Trigonal Nb2RuNiSi2 from first principles

This crystal was derived from W2CoNiSi2 (R-3m; itself made from CoSi2 by substitution) by replacing W by Nb, then replacing Co by Ru.

Method
VASP relaxed the cell in PBEsol, with PBE PAW potentials (Si, Ni, Nb_sv, Ru_pv), a 450 eV cutoff, Gaussian smearing of 0.1 eV. A copy was also relaxed with the machine-learned potential MACE-MPA-0.

Computing times, on virtual CPUs of a shared server
Method | k-points | One run
PBEsol (VASP) | 12×12×12 | 4.2 min on 1 CPU
TPSS (VASP) | 12×12×12 | 5.6 min on 6 CPUs
MACE-MPA-0 | n/a | under 1 s on 1 CPU
One run is the wall time to compute the 6-atom cell from scratch, at fixed geometry with those k-points, plus any analysis of its bands, orbitals and charges, which differs between methods.

The density of states is a broadened average over interpolated bands, and can be 20% or more from the value at the Fermi level itself. The orbitals' densities at the program's own Fermi level add up to more than the PBEsol density of states. Two such values in three are over 10% too low, and some by half. The properties listed below are for a state with no moment on Ni.

Structure
data_Nb2RuNiSi2
_symmetry_space_group_name_H-M 'R-3m'
_symmetry_Int_Tables_number 166
_cell_length_a 3.927
_cell_length_b 3.927
_cell_length_c 21.637
_cell_angle_alpha 90
_cell_angle_beta 90
_cell_angle_gamma 120
loop_
_atom_site_label
_atom_site_fract_x
_atom_site_fract_y
_atom_site_fract_z
Si1 0 0 0.1275
Ru1 0 0 0
Ni1 0 0 0.5
Nb1 0 0 0.3829

Properties
Property | PBEsol | MACE-MPA-0
Formation energy (eV/atom) | −0.153 | −0.137
Volume per atom (Å³) | 16.05 | 15.97
Bulk modulus (GPa) | n/a | 131
Density of states at E_F (states/eV per atom) | 0.30 | n/a

It has no band gap in PBEsol.

Stability
At 0 K, MACE-MPA-0 finds no imaginary vibration in a supercell of 24 atoms.